Relaxed structures: PbSiGe2

The amount of Ga in PbSiGe2 was varied, by putting it in place of one Si atom in cells of 32 and 16 atoms. In each cell the atoms and the lattice relaxed.

Ga substituting for Si in PbSiGe2 (P-4m2), 12.5% Ga, relaxed in PBEsol (GPAW):
{"group": "I-42m", "cell": {"a": 11.757, "c": 12.034}, "sites": [["Ga", "2a", 0, 0, 0], ["Ge", "8i", 0.1233, 0.1233, 0.6114], ["Ge", "8i", 0.1279, 0.1279, 0.1084], ["Ge", "16j", 0.1248, 0.3747, 0.8914], ["Pb", "16j", 0.0022, 0.2504, 0.2494], ["Si", "2b", 0, 0, 0.5], ["Si", "4c", 0, 0.5, 0], ["Si", "8i", 0.2476, 0.2476, 0.5021]]}

Ga substituting for Si in PbSiGe2 (P-4m2), 25% Ga, relaxed in PBEsol (GPAW):
{"group": "I-4m2", "cell": {"a": 8.319, "c": 12.073}, "sites": [["Ga", "2a", 0, 0, 0], ["Ge", "8i", 0, 0.2498, 0.389], ["Ge", "8i", 0, 0.2524, 0.893], ["Pb", "8h", 0.2455, 0.2545, 0.75], ["Si", "2b", 0, 0, 0.5], ["Si", "4f", 0, 0.5, 0.5003]]}
